Crystal record: ScSbS2F2 (Pmn21)

ScSbS2F2 was built from BiSF (Pnma) by replacing 50% of the Bi by Sb in an ordered pattern, then replacing Bi by Sc.

Method
Structure relaxed by r2SCAN+D3(BJ) in our DFT code. Relaxed separately: the hybrid HSE06+D3(BJ) (our DFT code) and rVV10 (our DFT code).

Computing times, on virtual CPUs of a shared AMD EPYC server
Method | k-points | One run
r2SCAN+D3(BJ) (our DFT code) | 4×7×3 | 80 s on 1 CPU
rVV10 (our DFT code) | 4×7×3 | 41 s on 1 CPU
r2SCAN+rVV10 (our DFT code) | 4×7×3 | 44 s on 1 CPU
SCAN+rVV10 (VASP) | 4×7×3 | not given
DD-r2SCANH (our DFT code) | 2×4×2 | 2.1 min on 1 CPU
HSE06+D3(BJ) (our DFT code) | 3×4×2 | 1.8 min on 1 CPU
One run is the wall time to compute the 12-atom cell from scratch, at fixed geometry with those k-points, plus any analysis of its bands, orbitals and charges, which differs between methods. One run of DD-r2SCANH (our DFT code) leaves out the run for its permittivity. Semilocal runs correct the energies, forces and stresses of HSE06+D3(BJ) (our DFT code) for a coarse k-mesh, and a single run's time leaves them out.

An atom moved by 1.2 Å as the cell relaxed, so its bonds may not be those that it was built with. Spin-orbit coupling is left out of the properties listed below, though the crystal holds Sb. The formation energy's elemental references include the S8 molecule. HSE06+D3(BJ) (our DFT code): In tests on layered crystals, this functional made a layer's own lattice about 1% too small, and put the layers about 3% too close. The HSE06+D3(BJ) k-mesh is coarse, which can put its gap about 0.05 eV off.

Structure
{"space_group": "Pmn21 (No. 31)", "abc_angstrom": [3.565, 7.087, 9.686], "angles": [90, 90, 90], "sites": [["F", "2a", 0, 0.7147, 0.5909], ["F", "2a", 0, 0.4631, 0.9087], ["S", "2a", 0, 0.7071, 0.1565], ["S", "2a", 0, 0.1665, 0.3438], ["Sb", "2a", 0, 0.9709, 0.9948], ["Sc", "2a", 0, 0.4754, 0.5052]]}

Stability
At 0 K, r2SCAN+D3(BJ) finds no imaginary vibration at the zone centre, though the machine-learned potential SevenNet-l3i5+D3(BJ) finds a vibration that is very soft or unstable.

Properties
Method | Band gap (eV) | Formation energy (eV/atom) | Volume per atom (Å³) | Bulk modulus (GPa)
r2SCAN+D3(BJ) | 2.68 | −2.221 | 20.40 | n/a
HSE06+D3(BJ) | 3.26 | −2.171 | 19.72 | 27
rVV10 | 2.38 | −2.122 | 20.52 | 28

In r2SCAN+D3(BJ) the gap is indirect; the valence edge is mainly S p; the conduction edge is mainly Sb p and S p. The hybrid DD-r2SCANH in our DFT code disagrees on the band gap, giving 4.08 eV.